Relaxed structures: Nb3WC2

In Nb3WC2, every W atom was replaced by Ti, Cr or Zr. Each began in the structure of Nb3WC2, and the atoms and the lattice relaxed within its symmetry.

Nb3WC2 (Cm), relaxed in PBEsol (VASP):
{"group": "Cm", "cell": {"a": 11.064, "b": 3.092, "c": 5.361, "beta": 118.91}, "sites": [["C", "2a", 0.0009, 0, 0.9988], ["C", "2a", 0.0022, 0.5, 0.5043], ["Nb", "2a", 0.1263, 0.5, 0.2931], ["Nb", "2a", 0.3735, 0.5, 0.206], ["Nb", "2a", 0.3748, 0, 0.7094], ["W", "2a", 0.1223, 0, 0.7884]]}

Nb3TiC2 (Cm), relaxed in PBEsol (VASP):
{"group": "Cm", "cell": {"a": 10.636, "b": 3.136, "c": 5.259, "beta": 112.7}, "sites": [["C", "2a", 0.0015, 0.5, 0.5005], ["C", "2a", 0.0021, 0, 0.0029], ["Nb", "2a", 0.125, 0.5, 0.9297], ["Nb", "2a", 0.374, 0.5, 0.5685], ["Nb", "2a", 0.3754, 0, 0.0699], ["Ti", "2a", 0.122, 0, 0.4285]]}

Nb3CrC2 (Cm), held on the lattice of Nb3WC2, spin-polarized, relaxed in PBEsol (VASP):
{"group": "Cm", "cell": {"a": 11.065, "b": 3.092, "c": 5.361, "beta": 118.91}, "sites": [["C", "2a", 0.0043, 0, 0.998], ["C", "2a", 0.0071, 0.5, 0.5139], ["Cr", "2a", 0.1093, 0, 0.7735], ["Nb", "2a", 0.1277, 0.5, 0.2959], ["Nb", "2a", 0.3745, 0.5, 0.2073], ["Nb", "2a", 0.377, 0, 0.7113]]}
